Relaxed structures: Hf3ZrO8

In Hf3ZrO8, every Zr atom was replaced by Ti, Nb or Sn. Each began in the structure of Hf3ZrO8, and the atoms and the lattice relaxed within its symmetry.

Hf3ZrO8 (P-4m2), relaxed in PBEsol (Quantum ESPRESSO):
{"group": "P-4m2", "cell": {"a": 3.565, "c": 10.304}, "sites": [["Hf", "1b", 0.5, 0.5, 0], ["Hf", "2e", 0, 0, 0.2494], ["O", "2g", 0, 0.5, 0.1006], ["O", "2g", 0, 0.5, 0.3499], ["O", "2g", 0, 0.5, 0.6021], ["O", "2g", 0, 0.5, 0.8512], ["Zr", "1c", 0.5, 0.5, 0.5]]}

Hf3TiO8 (P-4m2), unstable to distortion according to a learned potential, relaxed in PBEsol (Quantum ESPRESSO):
{"group": "P-4m2", "cell": {"a": 3.517, "c": 10.264}, "sites": [["Hf", "1b", 0.5, 0.5, 0], ["Hf", "2e", 0, 0, 0.2537], ["O", "2g", 0, 0.5, 0.1], ["O", "2g", 0, 0.5, 0.3517], ["O", "2g", 0, 0.5, 0.5887], ["O", "2g", 0, 0.5, 0.8462], ["Ti", "1c", 0.5, 0.5, 0.5]]}

Hf3NbO8 (P-4m2), relaxed in PBEsol (Quantum ESPRESSO):
{"group": "P-4m2", "cell": {"a": 3.553, "c": 10.19}, "sites": [["Hf", "1b", 0.5, 0.5, 0], ["Hf", "2e", 0, 0, 0.2523], ["Nb", "1c", 0.5, 0.5, 0.5], ["O", "2g", 0, 0.5, 0.1024], ["O", "2g", 0, 0.5, 0.3548], ["O", "2g", 0, 0.5, 0.5982], ["O", "2g", 0, 0.5, 0.8501]]}

Hf3SnO8 (P-4m2), unstable to distortion according to a learned potential, relaxed in PBEsol (Quantum ESPRESSO):
{"group": "P-4m2", "cell": {"a": 3.561, "c": 10.45}, "sites": [["Hf", "1b", 0.5, 0.5, 0], ["Hf", "2e", 0, 0, 0.2473], ["O", "2g", 0, 0.5, 0.0967], ["O", "2g", 0, 0.5, 0.343], ["O", "2g", 0, 0.5, 0.5983], ["O", "2g", 0, 0.5, 0.849], ["Sn", "1c", 0.5, 0.5, 0.5]]}

Hf3TiO8 (P-4m2), held on the lattice of Hf3ZrO8, relaxed in PBEsol (Quantum ESPRESSO):
{"group": "P-4m2", "cell": {"a": 3.565, "c": 10.304}, "sites": [["Hf", "1b", 0.5, 0.5, 0], ["Hf", "2e", 0, 0, 0.2535], ["O", "2g", 0, 0.5, 0.0977], ["O", "2g", 0, 0.5, 0.3491], ["O", "2g", 0, 0.5, 0.5868], ["O", "2g", 0, 0.5, 0.8441], ["Ti", "1c", 0.5, 0.5, 0.5]]}
